Crystal record: Y12Co6In (Im-3)

The starting structure is that of Y12Ni6In (Im-3), with Ni replaced by Co.

Method
VASP relaxed the atoms and the lattice in PBE, with PBE PAW potentials (Co, Y_sv, In_d), a 520 eV cutoff, Gaussian smearing of 0.1 eV and 4×4×4 k-points along the computed cell's own vectors. The spins are collinear and spin–orbit coupling is left out, so no moment has an orbital part. An atom's moment is the part within a sphere round it, so the atoms' moments needn't add up to the cell's.

Computing times, on virtual CPUs of a shared Intel Xeon server
Method | k-points | Work | Runs | Total CPU time
PBE (VASP) | 4×4×4 | 1 cell of 19 atoms, relaxed | 4 | 6.7 h
A total includes any relaxation, mostly from another method's geometry, and further runs for band edges, spin states, other properties or references, whose cells and meshes can differ.

The PBE formation energy is against the pure elements, each relaxed by the same method, and has no fitted corrections. In a test on known compounds, such values lay typically 0.05 eV per atom from measured enthalpies, and over 0.18 in one case of ten. It doesn't show whether the crystal is stable against other compounds.

Results
Net spin moment of the 19-atom cell: PBE gives 0.00 μB
Formation energy: PBE gives −0.252 eV/atom
Volume: PBE gives 23.93 Å³ per atom

In PBE the state given has no atom with a moment of 0.1 μB or more, and no gap or one of under 0.1 eV. Its spins started with sizes of 2.5 μB on Co. The crystal was first relaxed from a start with parallel spins, and two other patterns of signs were then tried at that geometry. Both ended with much the same moments as the first. An order that wasn't tried may lie lower. The relaxation kept the symmetry of the atoms and their starting spins. Any distortions of under 0.02 Å were then averaged out.

Structure
The crystal is cubic (Im-3). Its 19-atom cell in fractional coordinates:
a, b, c = 8.39, 8.39, 8.39 Å; α, β, γ = 109.47°, 109.47°, 109.47°
Co 0.8878 0.3878 0.5
Co 0.1122 0.6122 0.5
Co 0.3878 0.5 0.8878
Co 0.6122 0.5 0.1122
Co 0.5 0.8878 0.3878
Co 0.5 0.1122 0.6122
Y 0.8064 0.6972 0.5037
Y 0.1936 0.3028 0.4963
Y 0.1936 0.6972 0.8908
Y 0.8064 0.3028 0.1092
Y 0.6972 0.5037 0.8064
Y 0.3028 0.4963 0.1936
Y 0.6972 0.8908 0.1936
Y 0.3028 0.1092 0.8064
Y 0.5037 0.8064 0.6972
Y 0.4963 0.1936 0.3028
Y 0.1092 0.8064 0.3028
Y 0.8908 0.1936 0.6972
In 0 0 0

Spin moments in μB, in the same order of atoms:
PBE: 0.00 0.00 0.00 0.00 0.00 0.00 0.00 0.00 0.00 0.00 0.00 0.00 0.00 0.00 0.00 0.00 0.00 0.00 0.00